Relaxed structures: Pd5AuIn3

In Pd5AuIn3, one Pd atom in 20 (14-fold site) was replaced by Li, Cu or Zn. All runs used one cell of 36 atoms, in which the atoms and the lattice relaxed.

Pd5AuIn3 (P63/mcm), relaxed in r2SCAN:
{"group": "P6_3/mcm", "cell": {"a": 7.914, "c": 5.642}, "sites": [["Au", "2b", 0, 0, 0], ["In", "6g", 0, 0.3593, 0.75], ["Pd", "4d", "1/3", "2/3", 0], ["Pd", "6g", 0, 0.3099, 0.25]]}

Pd5AuIn3 (P63/mcm), relaxed in PBEsol:
{"group": "P6_3/mcm", "cell": {"a": 7.863, "c": 5.588}, "sites": [["Au", "2b", 0, 0, 0], ["In", "6g", 0, 0.3583, 0.75], ["Pd", "4d", "1/3", "2/3", 0], ["Pd", "6g", 0, 0.3106, 0.25]]}

Pd5AuIn3 (P63/mcm), relaxed in HSE06:
{"group": "P6_3/mcm", "cell": {"a": 7.914, "c": 5.656}, "sites": [["Au", "2b", 0, 0, 0], ["In", "6g", 0, 0.3594, 0.75], ["Pd", "4d", "1/3", "2/3", 0], ["Pd", "6g", 0, 0.3099, 0.25]]}

Li substituting for Pd (14-fold site) in Pd5AuIn3 (P63/mcm), 1 in 20, relaxed in r2SCAN:
{"group": "P312", "cell": {"a": 7.921, "c": 11.242}, "sites": [["Au", "1a", 0, 0, 0], ["Au", "1b", 0, 0, 0.5], ["Au", "2g", 0, 0, 0.2495], ["In", "6l", 0.0003, 0.3562, 0.3631], ["In", "6l", 0.3589, 0.011, 0.8612], ["Li", "1c", "1/3", "2/3", 0], ["Pd", "1d", "1/3", "2/3", 0.5], ["Pd", "1e", "2/3", "1/3", 0], ["Pd", "1f", "2/3", "1/3", 0.5], ["Pd", "2h", "1/3", "2/3", 0.244], ["Pd", "2i", "2/3", "1/3", 0.2513], ["Pd", "6l", 0.0013, 0.3144, 0.6121], ["Pd", "6l", 0.0113, 0.3219, 0.1103]]}

Li substituting for Pd (14-fold site) in Pd5AuIn3 (P63/mcm), 1 in 20, relaxed in PBEsol:
{"group": "P312", "cell": {"a": 7.869, "c": 11.143}, "sites": [["Au", "1a", 0, 0, 0], ["Au", "1b", 0, 0, 0.5], ["Au", "2g", 0, 0, 0.2496], ["In", "6l", 0.0003, 0.355, 0.3621], ["In", "6l", 0.3576, 0.0099, 0.8604], ["Li", "1c", "1/3", "2/3", 0], ["Pd", "1d", "1/3", "2/3", 0.5], ["Pd", "1e", "2/3", "1/3", 0], ["Pd", "1f", "2/3", "1/3", 0.5], ["Pd", "2h", "1/3", "2/3", 0.2447], ["Pd", "2i", "2/3", "1/3", 0.2512], ["Pd", "6l", 0.0012, 0.3153, 0.611], ["Pd", "6l", 0.0101, 0.3217, 0.1094]]}

Li substituting for Pd (14-fold site) in Pd5AuIn3 (P63/mcm), 1 in 20, relaxed in HSE06:
{"group": "P312", "cell": {"a": 7.922, "c": 11.267}, "sites": [["Au", "1a", 0, 0, 0], ["Au", "1b", 0, 0, 0.5], ["Au", "2g", 0, 0, 0.2492], ["In", "6l", 0.0001, 0.3551, 0.3623], ["In", "6l", 0.3583, 0.0153, 0.8598], ["Li", "1c", "1/3", "2/3", 0], ["Pd", "1d", "1/3", "2/3", 0.5], ["Pd", "1e", "2/3", "1/3", 0], ["Pd", "1f", "2/3", "1/3", 0.5], ["Pd", "2h", "1/3", "2/3", 0.2433], ["Pd", "2i", "2/3", "1/3", 0.2518], ["Pd", "6l", 0.0018, 0.3158, 0.6111], ["Pd", "6l", 0.0158, 0.3272, 0.1079]]}

Cu substituting for Pd (14-fold site) in Pd5AuIn3 (P63/mcm), 1 in 20, relaxed in r2SCAN:
{"group": "P312", "cell": {"a": 7.906, "c": 11.228}, "sites": [["Au", "1a", 0, 0, 0], ["Au", "1b", 0, 0, 0.5], ["Au", "2g", 0, 0, 0.2485], ["Cu", "1c", "1/3", "2/3", 0], ["In", "6l", 0.0042, 0.3572, 0.3603], ["In", "6l", 0.3573, 0.0196, 0.8584], ["Pd", "1d", "1/3", "2/3", 0.5], ["Pd", "1e", "2/3", "1/3", 0], ["Pd", "1f", "2/3", "1/3", 0.5], ["Pd", "2h", "1/3", "2/3", 0.2418], ["Pd", "2i", "2/3", "1/3", 0.2527], ["Pd", "6l", 0.0225, 0.335, 0.1041], ["Pd", "6l", 0.3159, 0.0022, 0.6098]]}

Cu substituting for Pd (14-fold site) in Pd5AuIn3 (P63/mcm), 1 in 20, relaxed in PBEsol:
{"group": "P312", "cell": {"a": 7.855, "c": 11.128}, "sites": [["Au", "1a", 0, 0, 0], ["Au", "1b", 0, 0, 0.5], ["Au", "2g", 0, 0, 0.2489], ["Cu", "1c", "1/3", "2/3", 0], ["In", "6l", 0.0053, 0.3565, 0.3591], ["In", "6l", 0.3569, 0.0208, 0.8576], ["Pd", "1d", "1/3", "2/3", 0.5], ["Pd", "1e", "2/3", "1/3", 0], ["Pd", "1f", "2/3", "1/3", 0.5], ["Pd", "2h", "1/3", "2/3", 0.2418], ["Pd", "2i", "2/3", "1/3", 0.2533], ["Pd", "6l", 0.0238, 0.3363, 0.1033], ["Pd", "6l", 0.3176, 0.0034, 0.6083]]}

Cu substituting for Pd (14-fold site) in Pd5AuIn3 (P63/mcm), 1 in 20, relaxed in HSE06:
{"group": "P312", "cell": {"a": 7.91, "c": 11.265}, "sites": [["Au", "1a", 0, 0, 0], ["Au", "1b", 0, 0, 0.5], ["Au", "2g", 0, 0, 0.2486], ["Cu", "1c", "1/3", "2/3", 0], ["In", "6l", 0.0023, 0.3565, 0.3615], ["In", "6l", 0.3574, 0.0185, 0.859], ["Pd", "1d", "1/3", "2/3", 0.5], ["Pd", "1e", "2/3", "1/3", 0], ["Pd", "1f", "2/3", "1/3", 0.5], ["Pd", "2h", "1/3", "2/3", 0.2427], ["Pd", "2i", "2/3", "1/3", 0.2521], ["Pd", "6l", 0.0203, 0.3328, 0.1053], ["Pd", "6l", 0.3147, 0.0003, 0.6107]]}

Zn substituting for Pd (14-fold site) in Pd5AuIn3 (P63/mcm), 1 in 20, relaxed in r2SCAN:
{"group": "P312", "cell": {"a": 7.914, "c": 11.236}, "sites": [["Au", "1a", 0, 0, 0], ["Au", "1b", 0, 0, 0.5], ["Au", "2g", 0, 0, 0.2485], ["In", "6l", 0.0049, 0.3574, 0.3597], ["In", "6l", 0.3572, 0.0291, 0.8564], ["Pd", "1d", "1/3", "2/3", 0.5], ["Pd", "1e", "2/3", "1/3", 0], ["Pd", "1f", "2/3", "1/3", 0.5], ["Pd", "2h", "1/3", "2/3", 0.2415], ["Pd", "2i", "2/3", "1/3", 0.2546], ["Pd", "6l", 0.032, 0.345, 0.1011], ["Pd", "6l", 0.3162, 0.0021, 0.609], ["Zn", "1c", "1/3", "2/3", 0]]}

Zn substituting for Pd (14-fold site) in Pd5AuIn3 (P63/mcm), 1 in 20, relaxed in PBEsol:
{"group": "P312", "cell": {"a": 7.864, "c": 11.139}, "sites": [["Au", "1a", 0, 0, 0], ["Au", "1b", 0, 0, 0.5], ["Au", "2g", 0, 0, 0.2489], ["In", "6l", 0.0057, 0.3566, 0.3587], ["In", "6l", 0.3569, 0.029, 0.856], ["Pd", "1d", "1/3", "2/3", 0.5], ["Pd", "1e", "2/3", "1/3", 0], ["Pd", "1f", "2/3", "1/3", 0.5], ["Pd", "2h", "1/3", "2/3", 0.2418], ["Pd", "2i", "2/3", "1/3", 0.255], ["Pd", "6l", 0.0319, 0.3446, 0.101], ["Pd", "6l", 0.3177, 0.0031, 0.6077], ["Zn", "1c", "1/3", "2/3", 0]]}

Zn substituting for Pd (14-fold site) in Pd5AuIn3 (P63/mcm), 1 in 20, relaxed in HSE06:
{"group": "P312", "cell": {"a": 7.921, "c": 11.262}, "sites": [["Au", "1a", 0, 0, 0], ["Au", "1b", 0, 0, 0.5], ["Au", "2g", 0, 0, 0.2484], ["In", "6l", 0.0033, 0.3574, 0.3613], ["In", "6l", 0.358, 0.0297, 0.8575], ["Pd", "1d", "1/3", "2/3", 0.5], ["Pd", "1e", "2/3", "1/3", 0], ["Pd", "1f", "2/3", "1/3", 0.5], ["Pd", "2h", "1/3", "2/3", 0.2422], ["Pd", "2i", "2/3", "1/3", 0.2542], ["Pd", "6l", 0.0319, 0.3441, 0.1026], ["Pd", "6l", 0.3146, 0.0005, 0.6104], ["Zn", "1c", "1/3", "2/3", 0]]}
